Relaxed structures: U2SbN2

Films of U2SbN2 with (101) faces were cut to different thicknesses. Each has the bulk's composition, and bare surfaces. The in-plane lattice was held at the bulk's, and all atoms relaxed.

U2SbN2 (I4/mmm), spin-polarized, relaxed in LDA:
{"group": "I4/mmm", "cell": {"a": 3.797, "c": 11.98}, "sites": [["N", "4d", 0, 0.5, 0.25], ["Sb", "2a", 0, 0, 0], ["U", "4e", 0, 0, 0.3452]]}

The (101) surface of U2SbN2 (I4/mmm), 3.6 Å film, spin-polarized, relaxed in PBEsol:
5
Lattice="3.8185 0 0 -1.9092 6.3446 0 0 0 15.5097" pbc="T T F"
N 0 1.972 6.789
U 1.909 0.983 6.875
Sb 1.909 5.196 7.755
U 0 3.064 8.634
N 1.909 2.075 8.721

The (101) surface of U2SbN2 (I4/mmm), 3.6 Å film, spin-polarized, relaxed in LDA:
5
Lattice="3.7973 0 0 -1.8986 6.2826 0 0 0 15.5097" pbc="T T F"
N 0 1.96 6.804
U 1.899 0.971 6.873
Sb 1.899 5.145 7.755
U 0 3.037 8.637
N 1.899 2.048 8.705

The (101) surface of U2SbN2 (I4/mmm), 7.3 Å film, spin-polarized, relaxed in PBEsol:
10
Lattice="3.8185 0 0 -1.9092 6.3446 0 0 0 19.1509" pbc="T T F"
U 1.909 0.905 6.732
N 0 1.853 6.757
Sb 1.909 5.094 7.81
N 1.909 1.685 8.667
U 0 2.811 8.862
U 1.909 0.088 10.289
N 0 1.214 10.484
Sb 1.909 4.15 11.341
N 1.909 1.046 12.394
U 0 1.994 12.419

The (101) surface of U2SbN2 (I4/mmm), 7.3 Å film, spin-polarized, relaxed in LDA:
10
Lattice="3.7973 0 0 -1.8986 6.2826 0 0 0 19.1509" pbc="T T F"
U 1.899 0.897 6.745
N 0 1.845 6.785
Sb 1.899 5.045 7.812
N 1.899 1.665 8.67
U 0 2.791 8.866
U 1.899 0.08 10.285
N 0 1.206 10.481
Sb 1.899 4.109 11.338
N 1.899 1.026 12.366
U 0 1.974 12.406

The (101) surface of U2SbN2 (I4/mmm), 10.9 Å film, spin-polarized, relaxed in PBEsol:
15
Lattice="3.8185 0 0 -1.9092 6.3446 0 0 0 22.7921" pbc="T T F"
U 1.909 0.895 6.707
N 0 1.831 6.761
Sb 1.909 5.037 7.747
N 1.909 1.644 8.661
U 0 2.746 8.897
U 1.909 0 10.204
N 0 1.132 10.472
Sb 1.909 4.048 11.396
N 1.909 0.619 12.32
U 0 1.75 12.588
U 0 5.349 13.895
N 0 0.107 14.131
Sb 1.909 3.058 15.045
N 0 6.264 16.031
U 0 0.855 16.085

The (101) surface of U2SbN2 (I4/mmm), 10.9 Å film, spin-polarized, relaxed in LDA:
15
Lattice="3.7973 0 0 -1.8986 6.2826 0 0 0 22.7921" pbc="T T F"
U 1.899 0.895 6.733
N 0 1.831 6.803
Sb 1.899 4.995 7.761
N 1.899 1.634 8.677
U 0 2.734 8.914
U 0 6.28 10.209
N 0 1.125 10.477
Sb 1.899 4.008 11.396
N 1.899 0.608 12.315
U 0 1.737 12.583
U 0 5.282 13.878
N 0 0.1 14.115
Sb 1.899 3.021 15.031
N 0 6.185 15.989
U 0 0.838 16.059
